Relaxed structures: TaN

In TaN, one Ta atom in 18 (6-fold site) was replaced by K, Co or La. All runs used one cell of 36 atoms, in which the atoms and the lattice relaxed.

TaN (P-62m), relaxed in HSE12s:
{"group": "P-62m", "cell": {"a": 5.172, "c": 2.898}, "sites": [["N", "3g", 0, 0.3932, 0.5], ["Ta", "1b", 0, 0, 0.5], ["Ta", "2c", "1/3", "2/3", 0]]}

K substituting for Ta (6-fold site) in TaN (P-62m), 1 in 18, relaxed in r2SCAN:
{"group": "R3", "cell": {"a": 9.071, "c": 17.613}, "sites": [["K", "3a", 0, 0, 0.5836], ["N", "9b", 0.1921, 0.7427, 0.3402], ["N", "9b", 0.194, 0.7444, 0.1603], ["N", "9b", 0.201, 0.739, 0.5008], ["N", "9b", 0.2014, 0.1264, 0.1668], ["N", "9b", 0.2031, 0.1297, 0.9985], ["N", "9b", 0.2035, 0.1277, 0.3336], ["Ta", "3a", 0, 0, 0.0826], ["Ta", "3a", 0, 0, 0.2508], ["Ta", "3a", 0, 0, 0.4173], ["Ta", "3a", 0, 0, 0.75], ["Ta", "3a", 0, 0, 0.9157], ["Ta", "9b", 0, 0.3351, 0.001], ["Ta", "9b", 0.0003, 0.6717, 0.0832], ["Ta", "9b", 0.0003, 0.6712, 0.25], ["Ta", "9b", 0.0004, 0.3345, 0.8323]]}

K substituting for Ta (6-fold site) in TaN (P-62m), 1 in 18, relaxed in PBEsol:
{"group": "R3", "cell": {"a": 9.03, "c": 17.516}, "sites": [["K", "3a", 0, 0, 0.917], ["N", "9b", 0.1925, 0.7421, 0.6733], ["N", "9b", 0.1944, 0.7438, 0.4939], ["N", "9b", 0.2006, 0.7382, 0.834], ["N", "9b", 0.2009, 0.127, 0.5002], ["N", "9b", 0.2026, 0.1299, 0.3318], ["N", "9b", 0.2031, 0.1283, 0.667], ["Ta", "3a", 0, 0, 0.0832], ["Ta", "3a", 0, 0, 0.2489], ["Ta", "3a", 0, 0, 0.4159], ["Ta", "3a", 0, 0, 0.5842], ["Ta", "3a", 0, 0, 0.7508], ["Ta", "9b", 0, 0.3349, 0.3342], ["Ta", "9b", 0.0003, 0.3343, 0.1657], ["Ta", "9b", 0.0003, 0.6717, 0.4166], ["Ta", "9b", 0.0009, 0.671, 0.5833]]}

K substituting for Ta (6-fold site) in TaN (P-62m), 1 in 18, relaxed in HSE06:
{"group": "R3", "cell": {"a": 9.039, "c": 17.577}, "sites": [["K", "3a", 0, 0, 0.5836], ["N", "9b", 0.1922, 0.7423, 0.34], ["N", "9b", 0.194, 0.744, 0.1605], ["N", "9b", 0.2008, 0.7388, 0.5008], ["N", "9b", 0.2012, 0.1267, 0.1667], ["N", "9b", 0.2031, 0.1298, 0.9985], ["N", "9b", 0.2034, 0.128, 0.3336], ["Ta", "3a", 0, 0, 0.0826], ["Ta", "3a", 0, 0, 0.2508], ["Ta", "3a", 0, 0, 0.4173], ["Ta", "3a", 0, 0, 0.75], ["Ta", "3a", 0, 0, 0.9157], ["Ta", "9b", 0.0002, 0.3352, 0.001], ["Ta", "9b", 0.0002, 0.6714, 0.0832], ["Ta", "9b", 0.0005, 0.3347, 0.8322], ["Ta", "9b", 0.0006, 0.6712, 0.25]]}

K substituting for Ta (6-fold site) in TaN (P-62m), 1 in 18, relaxed in HSE12s:
{"group": "R3", "cell": {"a": 9.02, "c": 17.548}, "sites": [["K", "3a", 0, 0, 0.917], ["N", "9b", 0.1921, 0.7423, 0.6734], ["N", "9b", 0.1939, 0.744, 0.4938], ["N", "9b", 0.2008, 0.7387, 0.8341], ["N", "9b", 0.2012, 0.1268, 0.5001], ["N", "9b", 0.203, 0.1299, 0.3318], ["N", "9b", 0.2033, 0.128, 0.6669], ["Ta", "3a", 0, 0, 0.0833], ["Ta", "3a", 0, 0, 0.2491], ["Ta", "3a", 0, 0, 0.4159], ["Ta", "3a", 0, 0, 0.5841], ["Ta", "3a", 0, 0, 0.7507], ["Ta", "9b", 0.0002, 0.3352, 0.3344], ["Ta", "9b", 0.0002, 0.6714, 0.4166], ["Ta", "9b", 0.0005, 0.3347, 0.1655], ["Ta", "9b", 0.0006, 0.6713, 0.5833]]}

La substituting for Ta (6-fold site) in TaN (P-62m), 1 in 18, relaxed in r2SCAN:
{"group": "R3", "cell": {"a": 9.104, "c": 17.711}, "sites": [["La", "3a", 0, 0, 0.917], ["N", "9b", 0.1934, 0.744, 0.6743], ["N", "9b", 0.1948, 0.7455, 0.493], ["N", "9b", 0.2012, 0.1273, 0.4997], ["N", "9b", 0.2016, 0.7383, 0.8343], ["N", "9b", 0.2019, 0.1295, 0.3325], ["N", "9b", 0.2034, 0.1285, 0.6663], ["Ta", "3a", 0, 0, 0.0863], ["Ta", "3a", 0, 0, 0.2499], ["Ta", "3a", 0, 0, 0.416], ["Ta", "3a", 0, 0, 0.5832], ["Ta", "3a", 0, 0, 0.7476], ["Ta", "9b", 0.0001, 0.3357, 0.8326], ["Ta", "9b", 0.0008, 0.6712, 0.4165], ["Ta", "9b", 0.0016, 0.3334, 0.3342], ["Ta", "9b", 0.0057, 0.6716, 0.2499]]}

La substituting for Ta (6-fold site) in TaN (P-62m), 1 in 18, relaxed in PBEsol:
{"group": "R3", "cell": {"a": 9.064, "c": 17.606}, "sites": [["La", "3a", 0, 0, 0.917], ["N", "9b", 0.1935, 0.7434, 0.6741], ["N", "9b", 0.1949, 0.7449, 0.4933], ["N", "9b", 0.2007, 0.1278, 0.4998], ["N", "9b", 0.201, 0.7375, 0.8342], ["N", "9b", 0.2015, 0.1299, 0.3324], ["N", "9b", 0.2029, 0.1291, 0.6664], ["Ta", "3a", 0, 0, 0.086], ["Ta", "3a", 0, 0, 0.2498], ["Ta", "3a", 0, 0, 0.416], ["Ta", "3a", 0, 0, 0.5833], ["Ta", "3a", 0, 0, 0.7479], ["Ta", "9b", 0, 0.3351, 0.0008], ["Ta", "9b", 0.0002, 0.3358, 0.8326], ["Ta", "9b", 0.0006, 0.6713, 0.4165], ["Ta", "9b", 0.0052, 0.6707, 0.2499]]}

La substituting for Ta (6-fold site) in TaN (P-62m), 1 in 18, relaxed in HSE06:
{"group": "R3", "cell": {"a": 9.071, "c": 17.667}, "sites": [["La", "3a", 0, 0, 0.5836], ["N", "9b", 0.1934, 0.7436, 0.3408], ["N", "9b", 0.1947, 0.745, 0.1598], ["N", "9b", 0.2011, 0.1276, 0.1664], ["N", "9b", 0.2014, 0.7379, 0.5009], ["N", "9b", 0.2016, 0.1297, 0.9992], ["N", "9b", 0.2032, 0.1288, 0.333], ["Ta", "3a", 0, 0, 0.0827], ["Ta", "3a", 0, 0, 0.2499], ["Ta", "3a", 0, 0, 0.4144], ["Ta", "3a", 0, 0, 0.7528], ["Ta", "3a", 0, 0, 0.9166], ["Ta", "9b", 0.0001, 0.3357, 0.4994], ["Ta", "9b", 0.0007, 0.671, 0.0832], ["Ta", "9b", 0.0017, 0.3333, 0.0008], ["Ta", "9b", 0.0052, 0.6713, 0.9166]]}

La substituting for Ta (6-fold site) in TaN (P-62m), 1 in 18, relaxed in HSE12s:
{"group": "R3", "cell": {"a": 9.053, "c": 17.64}, "sites": [["La", "3a", 0, 0, 0.9169], ["N", "9b", 0.1934, 0.7436, 0.6742], ["N", "9b", 0.1946, 0.745, 0.4931], ["N", "9b", 0.2011, 0.1277, 0.4997], ["N", "9b", 0.2014, 0.7379, 0.8342], ["N", "9b", 0.2016, 0.1297, 0.3325], ["N", "9b", 0.2032, 0.1288, 0.6663], ["Ta", "3a", 0, 0, 0.0861], ["Ta", "3a", 0, 0, 0.2499], ["Ta", "3a", 0, 0, 0.4161], ["Ta", "3a", 0, 0, 0.5832], ["Ta", "3a", 0, 0, 0.7477], ["Ta", "9b", 0, 0.3357, 0.8327], ["Ta", "9b", 0.0007, 0.671, 0.4165], ["Ta", "9b", 0.0017, 0.3334, 0.3341], ["Ta", "9b", 0.0053, 0.6714, 0.2499]]}
